Relaxed structures: MoRe3

The crystal structure of MoRe3 was changed from Pmm2 to I4/mmm, P63/mmc or P-6m2. The composition was held, and the atoms and the lattice relaxed within each structure's symmetry.

MoRe3 (I4/mmm), relaxed in PBEsol (VASP):
{"group": "I4/mmm", "cell": {"a": 3.899, "c": 7.797}, "sites": [["Mo", "2a", 0, 0, 0], ["Re", "2b", 0, 0, 0.5], ["Re", "4d", 0, 0.5, 0.25]]}

MoRe3 (P63/mmc), relaxed in PBEsol (VASP):
{"group": "P6_3/mmc", "cell": {"a": 5.518, "c": 4.488}, "sites": [["Mo", "2d", "1/3", "2/3", 0.75], ["Re", "6h", 0.1659, 0.3318, 0.25]]}

MoRe3 (P-6m2), relaxed in PBEsol (VASP):
{"group": "P-6m2", "cell": {"a": 2.756, "c": 9.002}, "sites": [["Mo", "1e", "2/3", "1/3", 0], ["Re", "1f", "2/3", "1/3", 0.5], ["Re", "2h", "1/3", "2/3", 0.2555]]}
